Relaxed structures: InGaPAs

Biaxial strain was applied to InGaPAs in the (100) plane. Positive strain is tensile. Indices refer to the conventional cell of the ordered crystal (Pmm2). On the tetragonal axes of the simpler crystal in which P and As aren't told apart, (100) is of the type {100}. The atoms and the rest of the lattice relaxed, so that the only stress is the imposed one.

InGaPAs (Pmm2), -1% biaxial strain in the (100) plane, relaxed in PBE (VASP):
{"group": "Pmm2", "cell": {"a": 4.097, "b": 4.137, "c": 5.821}, "sites": [["As", "1b", 0, 0.5, 0.2304], ["Ga", "1d", 0.5, 0.5, 0.9908], ["In", "1a", 0, 0, 0.5081], ["P", "1c", 0.5, 0, 0.7707]]}

InGaPAs (Pmm2), -0.5% biaxial strain in the (100) plane, relaxed in PBE (VASP):
{"group": "Pmm2", "cell": {"a": 4.117, "b": 4.124, "c": 5.851}, "sites": [["As", "1b", 0, 0.5, 0.2299], ["Ga", "1d", 0.5, 0.5, 0.9913], ["In", "1a", 0, 0, 0.5088], ["P", "1c", 0.5, 0, 0.77]]}

InGaPAs (Pmm2), +0.5% biaxial strain in the (100) plane, relaxed in PBE (VASP):
{"group": "Pmm2", "cell": {"a": 4.1, "b": 4.159, "c": 5.91}, "sites": [["As", "1c", 0.5, 0, 0.7711], ["Ga", "1d", 0.5, 0.5, 0.0077], ["In", "1a", 0, 0, 0.4899], ["P", "1b", 0, 0.5, 0.2313]]}

InGaPAs (Pmm2), +1% biaxial strain in the (100) plane, relaxed in PBE (VASP):
{"group": "Pmm2", "cell": {"a": 4.089, "b": 4.18, "c": 5.939}, "sites": [["As", "1c", 0.5, 0, 0.7715], ["Ga", "1d", 0.5, 0.5, 0.0073], ["In", "1a", 0, 0, 0.4893], ["P", "1b", 0, 0.5, 0.2319]]}

InGaPAs (Pmm2), +1% biaxial strain in the (100) plane, other dimensions held, relaxed in PBE (VASP):
{"group": "Pmm2", "cell": {"a": 4.111, "b": 4.18, "c": 5.939}, "sites": [["As", "1c", 0.5, 0, 0.7711], ["Ga", "1d", 0.5, 0.5, 0.0076], ["In", "1a", 0, 0, 0.4897], ["P", "1b", 0, 0.5, 0.2316]]}
